Relaxed structures: AgBO2

In AgBO2, a fraction x of the Ag atoms was replaced by Au. Every composition used one cell of 8 atoms with 2 of these sites, and the atoms and the lattice relaxed.

AgBO2 (C2/c), relaxed in HSE06+D3 (VASP):
{"group": "C2/c", "cell": {"a": 6.19, "b": 8.387, "c": 4.028, "beta": 110.03}, "sites": [["Ag", "4e", 0, 0.1295, 0.75], ["B", "4e", 0, 0.4981, 0.25], ["O", "8f", 0.1296, 0.4086, 0.0669]]}

AgBO2 (C2/c), relaxed in rev-vdW-DF2 (VASP):
{"group": "C2/c", "cell": {"a": 6.235, "b": 8.261, "c": 4.073, "beta": 110.47}, "sites": [["Ag", "4e", 0, 0.123, 0.75], ["B", "4e", 0, 0.4978, 0.25], ["O", "8f", 0.1299, 0.4065, 0.068]]}

AgBO2 (C2/c), relaxed in r2SCAN+D3(BJ) (VASP):
{"group": "C2/c", "cell": {"a": 6.249, "b": 8.146, "c": 4.035, "beta": 110.77}, "sites": [["Ag", "4e", 0, 0.1243, 0.75], ["B", "4e", 0, 0.4977, 0.25], ["O", "8f", 0.1297, 0.4056, 0.0697]]}

AgBO2 (C2/c), relaxed in BLYP+D3(BJ) (SIESTA):
{"group": "C2/c", "cell": {"a": 6.382, "b": 8.094, "c": 4.077, "beta": 111.42}, "sites": [["Ag", "4e", 0, 0.1255, 0.75], ["B", "4e", 0, 0.4971, 0.25], ["O", "8f", 0.1283, 0.4036, 0.0718]]}

AgAuB2O4 (C2), relaxed in rev-vdW-DF2 (VASP):
{"group": "C2", "cell": {"a": 6.097, "b": 8.703, "c": 4.097, "beta": 109.85}, "sites": [["Ag", "2a", 0, 0.8647, 0], ["Au", "2b", 0, 0.0981, 0.5], ["B", "2a", 0, 0.502, 0], ["B", "2b", 0, 0.5047, 0.5], ["O", "4c", 0.1271, 0.4194, 0.8134], ["O", "4c", 0.1375, 0.5958, 0.3183]]}

AgAuB2O4 (C2), relaxed in BLYP+D3(BJ) (SIESTA) (doubtful: it relaxed to a cell whose proportions differ from the given one's by over 8%):
{"group": "C2", "cell": {"a": 6.209, "b": 8.399, "c": 4.096, "beta": 109.56}, "sites": [["Ag", "2a", 0, 0.8637, 0], ["Au", "2b", 0, 0.1056, 0.5], ["B", "2a", 0, 0.5, 0], ["B", "2b", 0, 0.5045, 0.5], ["O", "4c", 0.1247, 0.4136, 0.8122], ["O", "4c", 0.1342, 0.5995, 0.3172]]}

AuBO2 (C2/c), unstable to distortion according to a learned potential, relaxed in rev-vdW-DF2 (VASP):
{"group": "C2/c", "cell": {"a": 6.022, "b": 9.096, "c": 4.136, "beta": 109.99}, "sites": [["Au", "4e", 0, 0.1055, 0.25], ["B", "4e", 0, 0.4995, 0.75], ["O", "8f", 0.1317, 0.4154, 0.5654]]}

AuBO2 (C2/c), unstable to distortion according to a learned potential, relaxed in r2SCAN+D3(BJ) (VASP):
{"group": "C2/c", "cell": {"a": 5.996, "b": 8.984, "c": 4.102, "beta": 109.89}, "sites": [["Au", "4e", 0, 0.107, 0.25], ["B", "4e", 0, 0.4995, 0.75], ["O", "8f", 0.1321, 0.4148, 0.5655]]}

AuBO2 (C2/c), unstable to distortion according to a learned potential, relaxed in BLYP+D3(BJ) (SIESTA) (doubtful: it relaxed to a cell whose proportions differ from the given one's by over 8%):
{"group": "C2/c", "cell": {"a": 6.15, "b": 8.528, "c": 4.124, "beta": 109.04}, "sites": [["Au", "4e", 0, 0.1154, 0.25], ["B", "4e", 0, 0.4982, 0.75], ["O", "8f", 0.1283, 0.408, 0.5618]]}
